Relaxed structures: Ti2FePt2CuAl2

In Ti2FePt2CuAl2, one Cu atom in 4 was replaced by Li, Ni or Ag. All runs used one cell of 32 atoms, in which the atoms and the lattice relaxed.

Ti2FePt2CuAl2 (P-4m2), spin-polarized, relaxed in r2SCAN:
{"group": "P-4m2", "cell": {"a": 4.299, "c": 6.121}, "sites": [["Al", "2g", 0, 0.5, 0.7508], ["Cu", "1c", 0.5, 0.5, 0.5], ["Fe", "1a", 0, 0, 0], ["Pt", "1b", 0.5, 0.5, 0], ["Pt", "1d", 0, 0, 0.5], ["Ti", "2g", 0, 0.5, 0.2446]]}

Ti2FePt2CuAl2 (P-4m2), spin-polarized, relaxed in PBEsol:
{"group": "P-4m2", "cell": {"a": 4.273, "c": 6.073}, "sites": [["Al", "2g", 0, 0.5, 0.7503], ["Cu", "1c", 0.5, 0.5, 0.5], ["Fe", "1a", 0, 0, 0], ["Pt", "1b", 0.5, 0.5, 0], ["Pt", "1d", 0, 0, 0.5], ["Ti", "2g", 0, 0.5, 0.2436]]}

Li substituting for Cu in Ti2FePt2CuAl2 (P-4m2), 1 in 4, spin-polarized, relaxed in r2SCAN:
{"group": "I-4m2", "cell": {"a": 8.605, "c": 12.232}, "sites": [["Al", "8i", 0, 0.2469, 0.1235], ["Al", "8i", 0, 0.2519, 0.6252], ["Cu", "2d", 0, 0.5, 0.75], ["Cu", "4e", 0, 0, 0.2492], ["Fe", "8g", 0.2492, 0.2492, 0], ["Li", "2c", 0, 0.5, 0.25], ["Pt", "2a", 0, 0, 0], ["Pt", "2b", 0, 0, 0.5], ["Pt", "4f", 0, 0.5, 0.0037], ["Pt", "8h", 0.2473, 0.2527, 0.25], ["Ti", "8i", 0, 0.2481, 0.3781], ["Ti", "8i", 0, 0.2514, 0.8776]]}

Li substituting for Cu in Ti2FePt2CuAl2 (P-4m2), 1 in 4, spin-polarized, relaxed in PBEsol:
{"group": "I-4m2", "cell": {"a": 8.554, "c": 12.127}, "sites": [["Al", "8i", 0, 0.2474, 0.1239], ["Al", "8i", 0, 0.2515, 0.6254], ["Cu", "2d", 0, 0.5, 0.75], ["Cu", "4e", 0, 0, 0.2491], ["Fe", "8g", 0.2496, 0.2496, 0], ["Li", "2c", 0, 0.5, 0.25], ["Pt", "2a", 0, 0, 0], ["Pt", "2b", 0, 0, 0.5], ["Pt", "4f", 0, 0.5, 0.0032], ["Pt", "8h", 0.2477, 0.2523, 0.25], ["Ti", "8i", 0, 0.2482, 0.3786], ["Ti", "8i", 0, 0.251, 0.8783]]}

Ni substituting for Cu in Ti2FePt2CuAl2 (P-4m2), 1 in 4, spin-polarized, relaxed in r2SCAN:
{"group": "I-4m2", "cell": {"a": 8.579, "c": 12.253}, "sites": [["Al", "8i", 0, 0.2488, 0.6244], ["Al", "8i", 0, 0.2517, 0.125], ["Cu", "2d", 0, 0.5, 0.75], ["Cu", "4e", 0, 0, 0.2513], ["Fe", "8g", 0.2497, 0.2497, 0], ["Ni", "2c", 0, 0.5, 0.25], ["Pt", "2a", 0, 0, 0], ["Pt", "2b", 0, 0, 0.5], ["Pt", "4f", 0, 0.5, 0.5019], ["Pt", "8h", 0.2494, 0.2506, 0.25], ["Ti", "8i", 0, 0.2491, 0.8774], ["Ti", "8i", 0, 0.2526, 0.377]]}

Ni substituting for Cu in Ti2FePt2CuAl2 (P-4m2), 1 in 4, spin-polarized, relaxed in PBEsol:
{"group": "I-4m2", "cell": {"a": 8.528, "c": 12.154}, "sites": [["Al", "8i", 0, 0.2489, 0.6247], ["Al", "8i", 0, 0.2517, 0.1254], ["Cu", "2d", 0, 0.5, 0.75], ["Cu", "4e", 0, 0, 0.2512], ["Fe", "8g", 0.2496, 0.2496, 0], ["Ni", "2c", 0, 0.5, 0.25], ["Pt", "2a", 0, 0, 0], ["Pt", "2b", 0, 0, 0.5], ["Pt", "4f", 0, 0.5, 0.5019], ["Pt", "8h", 0.2496, 0.2504, 0.25], ["Ti", "8i", 0, 0.2491, 0.8779], ["Ti", "8i", 0, 0.2527, 0.3775]]}

Ag substituting for Cu in Ti2FePt2CuAl2 (P-4m2), 1 in 4, spin-polarized, relaxed in r2SCAN:
{"group": "I-4m2", "cell": {"a": 8.625, "c": 12.318}, "sites": [["Ag", "2c", 0, 0.5, 0.25], ["Al", "8i", 0, 0.2456, 0.1221], ["Al", "8i", 0, 0.2509, 0.6254], ["Cu", "2d", 0, 0.5, 0.75], ["Cu", "4e", 0, 0, 0.2486], ["Fe", "8g", 0.2496, 0.2496, 0.5], ["Pt", "2a", 0, 0, 0], ["Pt", "2b", 0, 0, 0.5], ["Pt", "4f", 0, 0.5, 0.5009], ["Pt", "8h", 0.2488, 0.2512, 0.75], ["Ti", "8i", 0, 0.2455, 0.3801], ["Ti", "8i", 0, 0.2506, 0.8774]]}

Ag substituting for Cu in Ti2FePt2CuAl2 (P-4m2), 1 in 4, spin-polarized, relaxed in PBEsol:
{"group": "I-4m2", "cell": {"a": 8.574, "c": 12.216}, "sites": [["Ag", "2c", 0, 0.5, 0.25], ["Al", "8i", 0, 0.2459, 0.1225], ["Al", "8i", 0, 0.2509, 0.6257], ["Cu", "2d", 0, 0.5, 0.75], ["Cu", "4e", 0, 0, 0.2489], ["Fe", "8g", 0.2497, 0.2497, 0.5], ["Pt", "2a", 0, 0, 0], ["Pt", "2b", 0, 0, 0.5], ["Pt", "4f", 0, 0.5, 0.501], ["Pt", "8h", 0.2491, 0.2509, 0.75], ["Ti", "8i", 0, 0.2457, 0.3809], ["Ti", "8i", 0, 0.2505, 0.8779]]}
